Relaxed structures: Na2Pd3O4

One point defect at a time was put into Na2Pd3O4: O vacancy; Na vacancy. The perfect cell has 36 atoms. Its lattice was held, and the atoms relaxed.

Na2Pd3O4 (Immm), relaxed in r2SCAN+rVV10:
{"group": "Immm", "cell": {"a": 3.048, "b": 5.451, "c": 13.013}, "sites": [["Na", "4j", 0, 0.5, 0.2973], ["O", "8l", 0, 0.2534, 0.1166], ["Pd", "2a", 0, 0, 0], ["Pd", "4i", 0, 0, 0.3929]]}

A neutral O vacancy in Na2Pd3O4 (Immm), 36-atom cell, relaxed in r2SCAN:
35
Lattice="-1.5281 -2.7336 -6.5693 6.1124 5.4671 0 6.1124 -5.4671 0" pbc="T T T"
Pd 9.169 -2.722 -6.535
Pd 1.53 -0.011 -5.175
Pd 4.579 -0.011 -5.171
Pd 7.639 -0.018 -5.157
Pd 4.589 -5.488 -5.149
O 3.055 -4.155 -5.058
O 6.112 -4.126 -5.063
O 0.008 -1.357 -5.052
O 3.053 -1.353 -5.071
O 6.107 -1.354 -5.059
O 6.115 1.341 -5.061
O 9.169 -1.364 -5.003
O 3.054 1.337 -5.045
Na 4.571 -2.748 -3.996
Na 1.548 -2.731 -3.916
Na 7.619 -2.746 -3.883
Na 4.596 2.711 -3.9
Na 3.013 0.02 -2.689
Na 6.151 0.021 -2.681
Na 6.1 -5.443 -2.616
Na 9.185 0.016 -2.613
O 4.584 1.313 -1.566
O 7.628 -4.061 -1.544
O 1.525 -1.367 -1.531
O 7.643 -1.368 -1.532
O 10.699 -1.392 -1.497
O 7.655 1.405 -1.549
O 4.584 -3.991 -1.429
Pd 9.159 -2.747 -1.402
Pd 3.147 -2.635 -1.357
Pd 6.02 -2.635 -1.353
Pd 6.124 2.721 -1.403
Pd 4.581 -0.163 -0.087
Pd 1.532 0.011 -0.016
Pd 7.639 0.011 -0.021

A neutral O vacancy in Na2Pd3O4 (Immm), 36-atom cell, relaxed in PBEsol:
35
Lattice="-1.5239 -2.7141 -6.6013 6.0956 5.4283 0 6.0956 -5.4283 0" pbc="T T T"
Pd 9.144 -2.701 -6.568
Pd 4.576 -5.447 -5.197
Pd 1.526 -0.01 -5.224
Pd 4.567 -0.01 -5.221
Pd 7.618 -0.016 -5.203
O 3.047 -4.126 -5.104
O 6.098 -4.098 -5.108
O 0.008 -1.343 -5.099
O 3.045 -1.341 -5.121
O 6.091 -1.34 -5.106
O 3.046 1.324 -5.091
O 6.096 1.33 -5.106
O 9.143 -1.349 -5.046
Na 4.559 -2.723 -4.007
Na 1.543 -2.71 -3.933
Na 7.599 -2.725 -3.898
Na 4.582 2.695 -3.915
Na 3.015 0.011 -2.697
Na 6.124 0.012 -2.69
Na 6.086 -5.405 -2.631
Na 9.156 0.014 -2.628
O 7.609 -4.031 -1.529
O 1.524 -1.364 -1.519
O 7.619 -1.366 -1.52
O 10.669 -1.386 -1.484
O 4.572 1.31 -1.546
O 7.631 1.396 -1.533
O 4.571 -3.962 -1.415
Pd 9.134 -2.728 -1.386
Pd 6.107 2.701 -1.387
Pd 3.141 -2.618 -1.342
Pd 6.001 -2.618 -1.338
Pd 4.569 -0.154 -0.083
Pd 1.529 0.01 -0.016
Pd 7.617 0.01 -0.021

A neutral O vacancy in Na2Pd3O4 (Immm), 36-atom cell, relaxed in r2SCAN+rVV10:
35
Lattice="-1.5239 -2.7255 -6.5064 6.0955 5.451 0 6.0955 -5.451 0" pbc="T T T"
Pd 9.143 -2.714 -6.473
Pd 4.577 -5.474 -5.094
Pd 1.525 -0.014 -5.124
Pd 4.566 -0.014 -5.12
Pd 7.618 -0.02 -5.101
O 3.047 -4.144 -4.999
O 6.097 -4.114 -5.004
O 0.007 -1.356 -4.991
O 3.045 -1.357 -5.024
O 6.091 -1.352 -4.999
O 3.045 1.331 -4.989
O 6.097 1.337 -5.003
O 9.143 -1.363 -4.942
Na 1.545 -2.724 -3.867
Na 4.558 -2.743 -3.945
Na 4.582 2.701 -3.851
Na 7.597 -2.74 -3.834
Na 3.006 0.021 -2.672
Na 6.132 0.021 -2.665
Na 6.082 -5.424 -2.605
Na 9.161 0.018 -2.601
O 4.572 1.309 -1.562
O 7.601 -4.046 -1.539
O 1.52 -1.359 -1.527
O 7.623 -1.361 -1.529
O 10.669 -1.386 -1.494
O 7.639 1.404 -1.544
O 4.571 -3.978 -1.424
Pd 9.134 -2.737 -1.393
Pd 6.108 2.714 -1.394
Pd 3.14 -2.62 -1.346
Pd 6.002 -2.62 -1.342
Pd 4.569 -0.168 -0.091
Pd 1.525 0.012 -0.015
Pd 7.621 0.012 -0.021

A neutral Na vacancy in Na2Pd3O4 (Immm), 36-atom cell, spin-polarized, relaxed in r2SCAN:
35
Lattice="-1.5281 -2.7336 -6.5693 6.1124 5.4671 0 6.1124 -5.4671 0" pbc="T T T"
Pd 6.097 -2.733 -6.566
Pd 3.074 -2.733 -6.527
Pd 9.165 -2.735 -6.542
Pd 4.584 -5.45 -5.168
Pd 1.528 0 -5.191
Pd 4.586 -0.016 -5.171
Pd 7.641 0.001 -5.188
O 6.118 -4.135 -5.083
O 0.001 -1.348 -5.062
O 3.052 -1.325 -5.055
O 6.119 -1.332 -5.083
O 6.115 1.349 -5.062
O 3.051 -4.136 -5.049
O 9.167 -1.347 -5.031
O 3.055 1.341 -5.035
Na 1.635 -2.73 -3.897
Na 7.517 -2.734 -3.901
Na 4.589 2.733 -3.913
Na 6.086 -5.412 -2.684
Na 3.09 -0.055 -2.682
Na 6.086 -0.056 -2.679
Na 9.187 0.053 -2.68
O 4.581 -4.085 -1.459
O 7.643 -4.083 -1.533
O 1.532 -1.385 -1.533
O 7.635 -1.39 -1.525
O 10.693 -1.38 -1.513
O 4.59 1.384 -1.506
O 7.636 1.39 -1.526
Pd 3.066 -2.734 -1.388
Pd 6.103 -2.739 -1.386
Pd 9.166 -2.734 -1.412
O 4.59 -1.387 -1.45
Pd 6.115 2.738 -1.41
Pd 1.532 0 -0.01

A neutral Na vacancy in Na2Pd3O4 (Immm), 36-atom cell, spin-polarized, relaxed in PBEsol:
35
Lattice="-1.5239 -2.7141 -6.6013 6.0956 5.4283 0 6.0956 -5.4283 0" pbc="T T T"
Pd 3.063 -2.713 -6.564
Pd 6.082 -2.714 -6.597
Pd 9.141 -2.715 -6.578
Pd 4.572 -5.414 -5.215
Pd 1.524 0 -5.238
Pd 4.573 -0.014 -5.219
Pd 7.62 0.001 -5.233
O 3.045 -4.109 -5.094
O 6.099 -4.109 -5.123
O 0.001 -1.334 -5.104
O 3.045 -1.313 -5.1
O 6.099 -1.319 -5.123
O 9.142 -1.333 -5.077
O 3.047 1.328 -5.083
O 6.097 1.335 -5.104
Na 1.64 -2.711 -3.915
Na 7.489 -2.715 -3.918
Na 4.576 2.713 -3.93
Na 6.068 -5.371 -2.701
Na 3.082 -0.057 -2.698
Na 6.069 -0.057 -2.695
Na 9.163 0.055 -2.696
O 4.569 -4.049 -1.453
O 7.622 -4.049 -1.518
O 1.528 -1.379 -1.518
O 7.614 -1.384 -1.509
O 10.665 -1.375 -1.503
O 4.577 1.378 -1.495
O 7.616 1.383 -1.51
Pd 3.056 -2.714 -1.368
Pd 6.088 -2.719 -1.366
Pd 9.142 -2.715 -1.396
O 4.577 -1.383 -1.443
Pd 6.098 2.718 -1.395
Pd 1.527 0 -0.008

A neutral Na vacancy in Na2Pd3O4 (Immm), 36-atom cell, spin-polarized, relaxed in r2SCAN+rVV10:
35
Lattice="-1.5239 -2.7255 -6.5064 6.0955 5.451 0 6.0955 -5.451 0" pbc="T T T"
Pd 3.066 -2.725 -6.464
Pd 6.08 -2.725 -6.502
Pd 9.14 -2.726 -6.48
Pd 4.572 -5.434 -5.113
Pd 1.525 0 -5.134
Pd 4.573 -0.016 -5.116
Pd 7.62 0.001 -5.132
O 3.044 -4.121 -4.988
O 6.101 -4.12 -5.022
O 0.002 -1.346 -5.003
O 3.044 -1.324 -4.993
O 6.101 -1.33 -5.022
O 9.142 -1.344 -4.972
O 3.047 1.339 -4.975
O 6.098 1.347 -5.002
Na 1.623 -2.723 -3.85
Na 7.505 -2.726 -3.853
Na 4.577 2.725 -3.863
Na 6.069 -5.397 -2.669
Na 3.081 -0.054 -2.665
Na 6.07 -0.054 -2.663
Na 9.161 0.052 -2.664
O 4.568 -4.075 -1.458
O 7.622 -4.072 -1.53
O 1.528 -1.379 -1.53
O 7.613 -1.384 -1.521
O 10.664 -1.375 -1.509
O 4.577 1.379 -1.5
O 7.615 1.384 -1.521
Pd 3.059 -2.725 -1.385
Pd 6.084 -2.73 -1.383
Pd 9.14 -2.726 -1.402
O 4.577 -1.381 -1.448
Pd 6.098 2.73 -1.401
Pd 1.527 0 -0.01
